ScZrSi (P4/nmm)

The starting structure is a calculated one from the Alexandria database (agm002317756).

The geometry is from r2SCAN (our DFT code, 500 eV cutoff) under symmetry constraints. Single-point runs followed with the hybrid HSE06 (our DFT code). Values from PBEsol (our DFT code) and the machine-learned potential MACE-MPA-0 follow a separate relaxation.

Computing times, on virtual CPUs of a shared AMD EPYC server
Method | k-points | One run
r2SCAN (our DFT code) | 9×9×5 | 33 s on 1 CPU
r2SCAN (VASP) | 9×9×5 | not given
PBEsol (our DFT code) | 9×9×5 | 21 s on 1 CPU
r2SCAN+rVV10 (our DFT code) | 9×9×5 | 29 s on 1 CPU
HSE06 (our DFT code) | 9×9×5 | 87 s on 6 CPUs
MACE-MPA-0 | n/a | under 1 s on 1 CPU
One run is the wall time to compute the 6-atom cell from scratch, at fixed geometry with those k-points, plus any analysis of its bands, orbitals and charges, which differs between methods.

HSE06 tends to make a metal's bands too wide and its moments too large, so a GGA is often nearer to measurement. The density of states is a broadened average over interpolated bands, and can be 20% or more from the value at the Fermi level itself.

The crystal is tetragonal (P4/nmm). Its primitive cell in POSCAR format:
ScZrSi
1.0
4.0596 0 0
0 4.0596 0
0 0 7.4634
Si Sc Zr
2 2 2
Direct
0.5 0 0.7269
0 0.5 0.2731
0.5 0 0.3503
0 0.5 0.6497
0 0 0
0.5 0.5 0

Property | Method and value
Formation energy (eV/atom) | r2SCAN gives −0.682, PBEsol gives −0.671, MACE-MPA-0 gives −0.623
Volume per atom (Å³) | r2SCAN gives 20.50, PBEsol gives 19.79, MACE-MPA-0 gives 19.88
Bulk modulus (GPa) | PBEsol gives 98, MACE-MPA-0 gives 92
Density of states at E_F (states/eV per atom) | r2SCAN gives 0.64, HSE06 gives 0.44, PBEsol gives 0.81
Shear modulus (GPa) | PBEsol gives 46, MACE-MPA-0 gives 48
Debye temperature from elasticity (K) | PBEsol gives 387, MACE-MPA-0 gives 395
Highest phonon at Γ (cm⁻¹) | PBEsol gives 314, MACE-MPA-0 gives 292

It has no band gap in r2SCAN, and the states at the Fermi level are mainly Zr d and Sc d. It has none in HSE06 either.

At 0 K, PBEsol finds no imaginary vibration at the zone centre.